Relaxed structures: CaLa3Bi4

In CaLa3Bi4, one La atom in 12 was replaced by Sr or Y. All runs used one cell of 32 atoms, in which the atoms and the lattice relaxed.

CaLa3Bi4 (Pm-3m), relaxed in r2SCAN (VASP):
{"group": "Pm-3m", "cell": {"a": 6.627}, "sites": [["Bi", "1b", 0.5, 0.5, 0.5], ["Bi", "3d", 0, 0, 0.5], ["Ca", "1a", 0, 0, 0], ["La", "3c", 0, 0.5, 0.5]]}

CaLa3Bi4 (Pm-3m), relaxed in PBEsol (VASP):
{"group": "Pm-3m", "cell": {"a": 6.53}, "sites": [["Bi", "1b", 0.5, 0.5, 0.5], ["Bi", "3d", 0, 0, 0.5], ["Ca", "1a", 0, 0, 0], ["La", "3c", 0, 0.5, 0.5]]}

Sr substituting for La in CaLa3Bi4 (Pm-3m), 1 in 12, relaxed in r2SCAN (VASP):
{"group": "I4/mmm", "cell": {"a": 13.279, "c": 13.287}, "sites": [["Bi", "4d", 0, 0.5, 0.25], ["Bi", "4e", 0, 0, 0.2537], ["Bi", "8f", 0.25, 0.25, 0.25], ["Bi", "8i", 0, 0.2546, 0], ["Bi", "8j", 0, 0.2503, 0.5], ["Ca", "8h", 0.2496, 0.2496, 0], ["La", "2b", 0, 0, 0.5], ["La", "4c", 0, 0.5, 0], ["La", "16n", 0, 0.2495, 0.2494], ["Sr", "2a", 0, 0, 0]]}

Sr substituting for La in CaLa3Bi4 (Pm-3m), 1 in 12, relaxed in PBEsol (VASP):
{"group": "I4/mmm", "cell": {"a": 13.079, "c": 13.089}, "sites": [["Bi", "4d", 0, 0.5, 0.25], ["Bi", "4e", 0, 0, 0.2536], ["Bi", "8f", 0.25, 0.25, 0.25], ["Bi", "8i", 0, 0.2544, 0], ["Bi", "8j", 0, 0.2503, 0.5], ["Ca", "8h", 0.2498, 0.2498, 0], ["La", "2b", 0, 0, 0.5], ["La", "4c", 0, 0.5, 0], ["La", "16n", 0, 0.2496, 0.2496], ["Sr", "2a", 0, 0, 0]]}

Y substituting for La in CaLa3Bi4 (Pm-3m), 1 in 12, relaxed in r2SCAN (VASP):
{"group": "I4/mmm", "cell": {"a": 13.219, "c": 13.209}, "sites": [["Bi", "4d", 0, 0.5, 0.25], ["Bi", "4e", 0, 0, 0.2452], ["Bi", "8f", 0.25, 0.25, 0.25], ["Bi", "8i", 0, 0.2448, 0], ["Bi", "8j", 0, 0.2501, 0.5], ["Ca", "8h", 0.2498, 0.2498, 0], ["La", "2b", 0, 0, 0.5], ["La", "4c", 0, 0.5, 0], ["La", "16n", 0, 0.2495, 0.2493], ["Y", "2a", 0, 0, 0]]}

Y substituting for La in CaLa3Bi4 (Pm-3m), 1 in 12, relaxed in PBEsol (VASP):
{"group": "I4/mmm", "cell": {"a": 13.021, "c": 13.014}, "sites": [["Bi", "4d", 0, 0.5, 0.25], ["Bi", "4e", 0, 0, 0.2454], ["Bi", "8f", 0.25, 0.25, 0.25], ["Bi", "8i", 0, 0.2451, 0], ["Bi", "8j", 0, 0.25, 0.5], ["Ca", "8h", 0.2498, 0.2498, 0], ["La", "2b", 0, 0, 0.5], ["La", "4c", 0, 0.5, 0], ["La", "16n", 0, 0.2495, 0.2493], ["Y", "2a", 0, 0, 0]]}
